Crystal record: Mg4Se3Te (Cm)

Mg4Se3Te was derived from Zn4Se3Te (Cm; itself made from ZnSe by substitution) by replacing Zn by Mg.

PBEsol: plane-wave DFT (VASP), gave the structure
SevenNet-0: machine-learned potential, relaxed for itself
SCAN: meta-GGA DFT (VASP), at the PBEsol geometry

Computing times, on virtual CPUs of a shared server
Method | k-points | One run
PBEsol (VASP) | 10×10×10 | 4.7 min on 4 CPUs
SCAN (VASP) | 10×10×10 | 11 min on 12 CPUs
SevenNet-0 | n/a | under 1 s on 1 CPU
One run is the wall time to compute the 8-atom cell from scratch, at fixed geometry with those k-points, plus any analysis of its bands, orbitals and charges, which differs between methods.

Spin-orbit coupling is left out of the properties listed below, though the crystal holds Te.

The crystal is monoclinic (Cm). Its primitive cell in extended XYZ format, in Å:
8
Lattice="0 4.3082 0 -3.4616 0 6.5909 4.4063 -2.1541 6.5394" pbc="T T T"
Mg -1.005 0 2.256
Mg 0.695 0 5.854
Mg -2.891 2.154 5.525
Mg -1.002 2.154 9.409
Se -1.637 0 4.767
Se 2.677 0 4.227
Se 0.229 2.154 1.523
Te 0.968 2.154 7.502

Property | Method and value
Band gap (eV) | PBEsol gives 1.94, SCAN gives 2.62
Formation energy (eV/atom) | PBEsol gives −1.106, SevenNet-0 gives −1.146
Volume per atom (Å³) | PBEsol gives 27.83, SevenNet-0 gives 28.66
Bulk modulus (GPa) | SevenNet-0 gives 41
Harmonic-mean electron mass (m_e) | PBEsol gives 0.190

In PBEsol the gap is direct; the valence edge is mainly Te p; the conduction edge is mainly Se s and Mg s.

At 0 K, SevenNet-0 finds no imaginary vibration in a supercell of 16 atoms.